Relaxed structures: AgCuAu2Sn2

Films of AgCuAu2Sn2 with (010) faces were cut to different thicknesses. Each has the bulk's composition, and bare surfaces. Indices refer to the conventional cell of the ordered crystal (Cmme). On the tetragonal axes of the simpler crystal in which Cu and Ag aren't told apart, (010) is of the type {001}. The in-plane lattice was held at the bulk's, and all atoms relaxed.

The (010) surface of AgCuAu2Sn2 (Cmme), 6.6 Å film, relaxed in r2SCAN:
12
Lattice="5.9565 0 0 0 5.8534 0 0 0 17.2467" pbc="T T F"
Sn 4.415 0 6.543
Sn 1.541 2.927 6.543
Au 1.607 0 6.803
Au 4.35 2.927 6.803
Ag 0 1.463 8.623
Cu 2.978 1.463 8.623
Ag 0 4.39 8.623
Cu 2.978 4.39 8.623
Au 1.607 0 10.443
Au 4.35 2.927 10.443
Sn 4.415 0 10.704
Sn 1.541 2.927 10.704

The (010) surface of AgCuAu2Sn2 (Cmme), 6.6 Å film, relaxed in PBEsol:
12
Lattice="5.8512 0 0 0 5.8017 0 0 0 17.2467" pbc="T T F"
Sn 4.364 0 6.529
Sn 1.487 2.901 6.529
Au 1.57 0 6.798
Au 4.281 2.901 6.798
Ag 0 1.45 8.623
Cu 2.926 1.45 8.623
Ag 0 4.351 8.623
Cu 2.926 4.351 8.623
Au 1.57 0 10.448
Au 4.281 2.901 10.448
Sn 4.364 0 10.718
Sn 1.487 2.901 10.718

The (010) surface of AgCuAu2Sn2 (Cmme), 13.3 Å film, relaxed in r2SCAN:
24
Lattice="5.9565 0 0 0 5.8534 0 0 0 23.8913" pbc="T T F"
Sn 4.431 0 6.458
Sn 1.526 2.927 6.458
Au 1.648 0 6.841
Au 4.309 2.927 6.841
Ag 0 1.463 8.594
Ag 0 4.39 8.594
Cu 2.978 1.463 8.653
Cu 2.978 4.39 8.653
Au 1.578 0 10.483
Au 4.378 2.927 10.483
Sn 4.435 0 10.649
Sn 1.522 2.927 10.649
Sn 1.522 0 13.242
Sn 4.435 2.927 13.242
Au 4.378 0 13.409
Au 1.578 2.927 13.409
Cu 2.978 1.463 15.238
Cu 2.978 4.39 15.238
Ag 0 1.463 15.298
Ag 0 4.39 15.298
Au 4.309 0 17.05
Au 1.648 2.927 17.05
Sn 1.526 0 17.433
Sn 4.431 2.927 17.433

The (010) surface of AgCuAu2Sn2 (Cmme), 13.3 Å film, relaxed in PBEsol:
24
Lattice="5.8512 0 0 0 5.8017 0 0 0 23.8913" pbc="T T F"
Sn 4.399 0 6.407
Sn 1.453 2.901 6.407
Au 1.612 0 6.815
Au 4.24 2.901 6.815
Ag 0 1.45 8.588
Cu 2.926 1.45 8.624
Ag 0 4.351 8.588
Cu 2.926 4.351 8.624
Au 1.558 0 10.446
Au 4.293 2.901 10.446
Sn 4.382 0 10.698
Sn 1.469 2.901 10.698
Sn 1.469 0 13.193
Sn 4.382 2.901 13.193
Au 4.293 0 13.446
Au 1.558 2.901 13.446
Ag 0 1.45 15.304
Cu 2.926 1.45 15.267
Ag 0 4.351 15.304
Cu 2.926 4.351 15.267
Au 4.24 0 17.076
Au 1.612 2.901 17.076
Sn 1.453 0 17.484
Sn 4.399 2.901 17.484

The (010) surface of AgCuAu2Sn2 (Cmme), 19.9 Å film, relaxed in r2SCAN:
36
Lattice="5.9565 0 0 0 5.8534 0 0 0 30.5358" pbc="T T F"
Sn 4.447 0 6.38
Sn 1.51 2.927 6.38
Au 1.671 0 6.819
Au 4.285 2.927 6.819
Ag 0 1.463 8.56
Cu 2.978 1.463 8.638
Ag 0 4.39 8.56
Cu 2.978 4.39 8.638
Au 1.572 0 10.453
Au 4.384 2.927 10.453
Sn 4.441 0 10.677
Sn 1.516 2.927 10.677
Sn 1.504 0 13.185
Sn 4.453 2.927 13.185
Au 4.337 0 13.444
Au 1.619 2.927 13.444
Ag 0 1.463 15.268
Cu 2.978 1.463 15.268
Ag 0 4.39 15.268
Cu 2.978 4.39 15.268
Au 4.337 0 17.092
Au 1.619 2.927 17.092
Sn 1.504 0 17.351
Sn 4.453 2.927 17.351
Sn 4.441 0 19.859
Sn 1.516 2.927 19.859
Au 1.572 0 20.083
Au 4.384 2.927 20.083
Cu 2.978 1.463 21.897
Cu 2.978 4.39 21.897
Ag 0 1.463 21.976
Ag 0 4.39 21.976
Au 1.671 0 23.717
Au 4.285 2.927 23.717
Sn 4.447 0 24.156
Sn 1.51 2.927 24.156

The (010) surface of AgCuAu2Sn2 (Cmme), 19.9 Å film, relaxed in PBEsol:
36
Lattice="5.8512 0 0 0 5.8017 0 0 0 30.5358" pbc="T T F"
Sn 4.404 0 6.38
Sn 1.447 2.901 6.38
Au 1.621 0 6.805
Au 4.23 2.901 6.805
Ag 0 1.45 8.573
Cu 2.926 1.45 8.615
Ag 0 4.351 8.573
Cu 2.926 4.351 8.615
Au 1.554 0 10.427
Au 4.297 2.901 10.427
Sn 4.383 0 10.71
Sn 1.469 2.901 10.71
Sn 1.456 0 13.152
Sn 4.395 2.901 13.152
Au 4.268 0 13.459
Au 1.584 2.901 13.459
Ag 0 1.45 15.268
Cu 2.926 1.45 15.268
Ag 0 4.351 15.268
Cu 2.926 4.351 15.268
Au 4.268 0 17.077
Au 1.584 2.901 17.077
Sn 1.456 0 17.383
Sn 4.395 2.901 17.383
Sn 4.383 0 19.826
Sn 1.469 2.901 19.826
Au 1.554 0 20.109
Au 4.297 2.901 20.109
Cu 2.926 1.45 21.92
Cu 2.926 4.351 21.92
Ag 0 1.45 21.963
Ag 0 4.351 21.963
Au 1.621 0 23.731
Au 4.23 2.901 23.731
Sn 4.404 0 24.156
Sn 1.447 2.901 24.156
